Relaxed structures: Nb3Au

In Nb3Au, every Nb atom was replaced by Zr or Ta. Each began in the structure of Nb3Au, and the atoms and the lattice relaxed within its symmetry.

Nb3Au (P4/mmm), relaxed in OFR2 (VASP):
{"group": "P4/mmm", "cell": {"a": 3.362, "c": 6.185}, "sites": [["Au", "1b", 0, 0, 0.5], ["Nb", "1a", 0, 0, 0], ["Nb", "2h", 0.5, 0.5, 0.2392]]}

Nb3Au (P4/mmm), relaxed in MS2 (VASP):
{"group": "P4/mmm", "cell": {"a": 3.393, "c": 6.167}, "sites": [["Au", "1b", 0, 0, 0.5], ["Nb", "1a", 0, 0, 0], ["Nb", "2h", 0.5, 0.5, 0.2444]]}

Nb3Au (P4/mmm), relaxed in HSE06 (our DFT code):
{"group": "P4/mmm", "cell": {"a": 3.358, "c": 6.264}, "sites": [["Au", "1b", 0, 0, 0.5], ["Nb", "1a", 0, 0, 0], ["Nb", "2h", 0.5, 0.5, 0.2357]]}

Zr3Au (P4/mmm), relaxed in OFR2 (VASP):
{"group": "P4/mmm", "cell": {"a": 3.211, "c": 8.176}, "sites": [["Au", "1b", 0, 0, 0.5], ["Zr", "1a", 0, 0, 0], ["Zr", "2h", 0.5, 0.5, 0.2669]]}

Zr3Au (P4/mmm), relaxed in MS2 (VASP):
{"group": "P4/mmm", "cell": {"a": 3.224, "c": 8.158}, "sites": [["Au", "1b", 0, 0, 0.5], ["Zr", "1a", 0, 0, 0], ["Zr", "2h", 0.5, 0.5, 0.2681]]}

Ta3Au (P4/mmm), relaxed in OFR2 (VASP):
{"group": "P4/mmm", "cell": {"a": 3.361, "c": 6.196}, "sites": [["Au", "1b", 0, 0, 0.5], ["Ta", "1a", 0, 0, 0], ["Ta", "2h", 0.5, 0.5, 0.2424]]}

Ta3Au (P4/mmm), relaxed in MS2 (VASP):
{"group": "P4/mmm", "cell": {"a": 3.355, "c": 6.172}, "sites": [["Au", "1b", 0, 0, 0.5], ["Ta", "1a", 0, 0, 0], ["Ta", "2h", 0.5, 0.5, 0.2423]]}

Ta3Au (P4/mmm), relaxed in HSE06 (our DFT code):
{"group": "P4/mmm", "cell": {"a": 3.367, "c": 6.268}, "sites": [["Au", "1b", 0, 0, 0.5], ["Ta", "1a", 0, 0, 0], ["Ta", "2h", 0.5, 0.5, 0.2412]]}

Ta3Au (P4/mmm), relaxed in LDA (SIESTA):
{"group": "P4/mmm", "cell": {"a": 3.323, "c": 6.151}, "sites": [["Au", "1b", 0, 0, 0.5], ["Ta", "1a", 0, 0, 0], ["Ta", "2h", 0.5, 0.5, 0.2412]]}

Zr3Au (P4/mmm), held on the lattice of Nb3Au, relaxed in OFR2 (VASP):
{"group": "P4/mmm", "cell": {"a": 3.362, "c": 6.185}, "sites": [["Au", "1b", 0, 0, 0.5], ["Zr", "1a", 0, 0, 0], ["Zr", "2h", 0.5, 0.5, 0.2559]]}

Zr3Au (P4/mmm), held on the lattice of Nb3Au, relaxed in MS2 (VASP):
{"group": "P4/mmm", "cell": {"a": 3.393, "c": 6.167}, "sites": [["Au", "1b", 0, 0, 0.5], ["Zr", "1a", 0, 0, 0], ["Zr", "2h", 0.5, 0.5, 0.2573]]}

Zr3Au (P4/mmm), held on the lattice of Nb3Au, relaxed in HSE06 (our DFT code):
{"group": "P4/mmm", "cell": {"a": 3.358, "c": 6.264}, "sites": [["Au", "1b", 0, 0, 0.5], ["Zr", "1a", 0, 0, 0], ["Zr", "2h", 0.5, 0.5, 0.2571]]}
